Relaxed structures: ScCuO2

In ScCuO2, every Sc atom was replaced by V or Tl. Each began in the structure of ScCuO2, and the atoms and the lattice relaxed within its symmetry.

ScCuO2 (P63/mmc), relaxed in PBEsol (Quantum ESPRESSO):
{"group": "P6_3/mmc", "cell": {"a": 3.2, "c": 11.303}, "sites": [["Cu", "2c", "1/3", "2/3", 0.25], ["O", "4f", "1/3", "2/3", 0.0894], ["Sc", "2a", 0, 0, 0]]}

ScCuO2 (P63/mmc), relaxed in AM05 (VASP):
{"group": "P6_3/mmc", "cell": {"a": 3.213, "c": 11.323}, "sites": [["Cu", "2c", "1/3", "2/3", 0.25], ["O", "4f", "1/3", "2/3", 0.0895], ["Sc", "2a", 0, 0, 0]]}

ScCuO2 (P63/mmc), relaxed in TM (VASP):
{"group": "P6_3/mmc", "cell": {"a": 3.216, "c": 11.47}, "sites": [["Cu", "2c", "1/3", "2/3", 0.25], ["O", "4f", "1/3", "2/3", 0.0897], ["Sc", "2a", 0, 0, 0]]}

VCuO2 (P63/mmc), spin-polarized, relaxed in PBEsol (Quantum ESPRESSO):
{"group": "P6_3/mmc", "cell": {"a": 2.739, "c": 12.179}, "sites": [["Cu", "2c", "1/3", "2/3", 0.25], ["O", "4f", "1/3", "2/3", 0.0968], ["V", "2a", 0, 0, 0]]}

VCuO2 (P63/mmc), spin-polarized, relaxed in AM05 (VASP):
{"group": "P6_3/mmc", "cell": {"a": 2.744, "c": 12.179}, "sites": [["Cu", "2c", "1/3", "2/3", 0.25], ["O", "4f", "1/3", "2/3", 0.0967], ["V", "2a", 0, 0, 0]]}

VCuO2 (P63/mmc), spin-polarized, relaxed in TM (VASP):
{"group": "P6_3/mmc", "cell": {"a": 2.758, "c": 12.332}, "sites": [["Cu", "2c", "1/3", "2/3", 0.25], ["O", "4f", "1/3", "2/3", 0.097], ["V", "2a", 0, 0, 0]]}

TlCuO2 (P63/mmc), relaxed in PBEsol (Quantum ESPRESSO):
{"group": "P6_3/mmc", "cell": {"a": 3.476, "c": 11.65}, "sites": [["Cu", "2c", "1/3", "2/3", 0.25], ["O", "4f", "1/3", "2/3", 0.0956], ["Tl", "2a", 0, 0, 0]]}

TlCuO2 (P63/mmc), relaxed in AM05 (VASP):
{"group": "P6_3/mmc", "cell": {"a": 3.491, "c": 11.663}, "sites": [["Cu", "2c", "1/3", "2/3", 0.25], ["O", "4f", "1/3", "2/3", 0.0955], ["Tl", "2a", 0, 0, 0]]}

TlCuO2 (P63/mmc), relaxed in TM (VASP):
{"group": "P6_3/mmc", "cell": {"a": 3.465, "c": 11.822}, "sites": [["Cu", "2c", "1/3", "2/3", 0.25], ["O", "4f", "1/3", "2/3", 0.0956], ["Tl", "2a", 0, 0, 0]]}

VCuO2 (P63/mmc), held on the lattice of ScCuO2, spin-polarized, relaxed in PBEsol (Quantum ESPRESSO):
{"group": "P6_3/mmc", "cell": {"a": 3.2, "c": 11.303}, "sites": [["Cu", "2c", "1/3", "2/3", 0.25], ["O", "4f", "1/3", "2/3", 0.0849], ["V", "2a", 0, 0, 0]]}

VCuO2 (P63/mmc), held on the lattice of ScCuO2, spin-polarized, relaxed in AM05 (VASP):
{"group": "P6_3/mmc", "cell": {"a": 3.213, "c": 11.323}, "sites": [["Cu", "2c", "1/3", "2/3", 0.25], ["O", "4f", "1/3", "2/3", 0.0848], ["V", "2a", 0, 0, 0]]}

VCuO2 (P63/mmc), held on the lattice of ScCuO2, spin-polarized, relaxed in r2SCAN (VASP):
{"group": "P6_3/mmc", "cell": {"a": 3.225, "c": 11.394}, "sites": [["Cu", "2c", "1/3", "2/3", 0.25], ["O", "4f", "1/3", "2/3", 0.0857], ["V", "2a", 0, 0, 0]]}

VCuO2 (P63/mmc), held on the lattice of ScCuO2, spin-polarized, relaxed in TM (VASP):
{"group": "P6_3/mmc", "cell": {"a": 3.216, "c": 11.47}, "sites": [["Cu", "2c", "1/3", "2/3", 0.25], ["O", "4f", "1/3", "2/3", 0.0857], ["V", "2a", 0, 0, 0]]}
